Magnetic moments of Ba3MnO5 (I4/mcm)

The starting structure is Materials Project mp-1214549.

VASP relaxed the atoms and the lattice in PBE+U, with PBE PAW potentials (O, Mn_pv, Ba_sv_GW), a 520 eV cutoff, Gaussian smearing of 0.05 eV, U = 3.9 eV on Mn d and 4×4×4 k-points along the computed cell's own vectors. r2SCAN was run once at that geometry, with no U, from the same starting spins. The spins are collinear and spin–orbit coupling is left out, so no moment has an orbital part. An atom's moment is the part within a sphere round it, so the atoms' moments needn't add up to the cell's. In a test, such moments on V to Ni lay typically 0.2 to 0.4 μB from measured ordered moments. In a test, a search of spin orders like the one below ended with antiparallel spins for three in four known antiferromagnets, and with parallel ones for seven in eight ferromagnets.

Computing times, on virtual CPUs of a shared server
Method | k-points | Work | Runs | Total CPU time
PBE+U (VASP) | 4×4×4 | 1 cell of 18 atoms, relaxed | 6 | 2.2 h
r2SCAN (VASP) | 4×4×4 | 1 cell of 18 atoms, fixed geometry | 1 | 1.7 h
A total includes any relaxation, mostly from another method's geometry, and further runs for band edges, spin states, other properties or references, whose cells and meshes can differ.

The PBE+U formation energy is against the pure elements, each relaxed by the same method but with no U on Mn. It includes the fitted corrections of Wang et al. (2021) that the Materials Project uses: −0.687 eV for each O and −1.668 eV for each Mn. In a test on known compounds, such values lay typically 0.05 eV per atom from measured enthalpies, and over 0.18 in one case of ten. It doesn't show whether the crystal is stable against other compounds.

Net spin moment of the 18-atom cell: PBE+U gives 0.00 μB, r2SCAN gives 0.00 μB
Formation energy: PBE+U gives −2.661 eV/atom
Volume: PBE+U gives 17.74 Å³ per atom

In PBE+U the state given has antiparallel spins that cancel, and a gap at the computed k-points. Its spins started with sizes of 5 μB on Mn. The crystal was first relaxed from a start with parallel spins, and one other pattern of signs was then tried at that geometry. That lay 3 meV per atom of Mn below the first state, so it was relaxed in its turn and is the one given. The first had parallel spins, with a net moment of 6.00 μB for this cell. So small a difference leaves the true order open. The relaxation kept the symmetry of the atoms and their starting spins. Any distortions of under 0.02 Å were then averaged out.

The crystal is tetragonal (I4/mcm). Its 18-atom cell in JSON:
{"lattice_angstrom": [[-3.6444, 3.6444, 6.0116], [3.6444, -3.6444, 6.0116], [3.6444, 3.6444, -6.0116]], "species": ["O", "O", "O", "O", "O", "O", "O", "O", "O", "O", "Mn", "Mn", "Ba", "Ba", "Ba", "Ba", "Ba", "Ba"], "fractional": [[0.0, 0.0, 0.0], [0.5, 0.5, 0.0], [0.2822, 0.5199, 0.5], [0.7178, 0.4801, 0.5], [0.0199, 0.7822, 0.5], [0.5199, 0.0199, 0.2377], [0.2178, 0.7178, 0.2377], [0.9801, 0.2178, 0.5], [0.4801, 0.9801, 0.7623], [0.7822, 0.2822, 0.7623], [0.75, 0.25, 0.5], [0.25, 0.75, 0.5], [0.25, 0.25, 0.0], [0.75, 0.75, 0.0], [0.6789, 0.8211, 0.5], [0.3211, 0.1789, 0.5], [0.8211, 0.3211, 0.1422], [0.1789, 0.6789, 0.8578]]}

Spin moments in μB, in the same order of atoms:
PBE+U: 0.00 0.00 0.01 −0.01 0.01 −0.01 0.01 −0.01 0.01 −0.01 2.89 −2.89 0.00 0.00 0.00 0.00 0.00 0.00
r2SCAN: 0.00 0.00 −0.04 0.04 −0.04 0.04 −0.04 0.04 −0.04 0.04 2.65 −2.65 0.00 0.00 0.00 0.00 0.00 0.00